Relaxed structures: V3W

In V3W, every V atom was replaced by Mo or Ta. Each began in the structure of V3W, and the atoms and the lattice relaxed within its symmetry.

V3W (Fm-3m), relaxed in SOGGA (VASP):
{"group": "Fm-3m", "cell": {"a": 6.009}, "sites": [["V", "4a", 0, 0, 0], ["V", "8c", 0.25, 0.25, 0.25], ["W", "4b", 0, 0, 0.5]]}

V3W (Fm-3m), relaxed in LDA (VASP):
{"group": "Fm-3m", "cell": {"a": 5.968}, "sites": [["V", "4a", 0, 0, 0], ["V", "8c", 0.25, 0.25, 0.25], ["W", "4b", 0, 0, 0.5]]}

V3W (Fm-3m), relaxed in HSE06 (our DFT code):
{"group": "Fm-3m", "cell": {"a": 6.032}, "sites": [["V", "4a", 0, 0, 0], ["V", "8c", 0.25, 0.25, 0.25], ["W", "4b", 0, 0, 0.5]]}

Mo3W (Fm-3m), relaxed in SOGGA (VASP):
{"group": "Fm-3m", "cell": {"a": 6.263}, "sites": [["Mo", "4a", 0, 0, 0], ["Mo", "8c", 0.25, 0.25, 0.25], ["W", "4b", 0, 0, 0.5]]}

Mo3W (Fm-3m), relaxed in LDA (VASP):
{"group": "Fm-3m", "cell": {"a": 6.24}, "sites": [["Mo", "4a", 0, 0, 0], ["Mo", "8c", 0.25, 0.25, 0.25], ["W", "4b", 0, 0, 0.5]]}

Ta3W (Fm-3m), relaxed in SOGGA (VASP):
{"group": "Fm-3m", "cell": {"a": 6.478}, "sites": [["Ta", "4a", 0, 0, 0], ["Ta", "8c", 0.25, 0.25, 0.25], ["W", "4b", 0, 0, 0.5]]}

Ta3W (Fm-3m), relaxed in LDA (VASP):
{"group": "Fm-3m", "cell": {"a": 6.444}, "sites": [["Ta", "4a", 0, 0, 0], ["Ta", "8c", 0.25, 0.25, 0.25], ["W", "4b", 0, 0, 0.5]]}

Ta3W (Fm-3m), relaxed in HSE06 (our DFT code):
{"group": "Fm-3m", "cell": {"a": 6.527}, "sites": [["Ta", "4a", 0, 0, 0], ["Ta", "8c", 0.25, 0.25, 0.25], ["W", "4b", 0, 0, 0.5]]}

Ta3W (Fm-3m), held on the lattice of V3W, relaxed in r2SCAN (our DFT code):
{"group": "Fm-3m", "cell": {"a": 6.055}, "sites": [["Ta", "4a", 0, 0, 0], ["Ta", "8c", 0.25, 0.25, 0.25], ["W", "4b", 0, 0, 0.5]]}

Ta3W (Fm-3m), held on the lattice of V3W, relaxed in PBEsol (our DFT code):
{"group": "Fm-3m", "cell": {"a": 6.015}, "sites": [["Ta", "4a", 0, 0, 0], ["Ta", "8c", 0.25, 0.25, 0.25], ["W", "4b", 0, 0, 0.5]]}

Ta3W (Fm-3m), held on the lattice of V3W, relaxed in SOGGA (VASP):
{"group": "Fm-3m", "cell": {"a": 6.009}, "sites": [["Ta", "4a", 0, 0, 0], ["Ta", "8c", 0.25, 0.25, 0.25], ["W", "4b", 0, 0, 0.5]]}

Ta3W (Fm-3m), held on the lattice of V3W, relaxed in LDA (VASP):
{"group": "Fm-3m", "cell": {"a": 5.968}, "sites": [["Ta", "4a", 0, 0, 0], ["Ta", "8c", 0.25, 0.25, 0.25], ["W", "4b", 0, 0, 0.5]]}

Ta3W (Fm-3m), held on the lattice of V3W, relaxed in HSE06 (our DFT code):
{"group": "Fm-3m", "cell": {"a": 6.032}, "sites": [["Ta", "4a", 0, 0, 0], ["Ta", "8c", 0.25, 0.25, 0.25], ["W", "4b", 0, 0, 0.5]]}
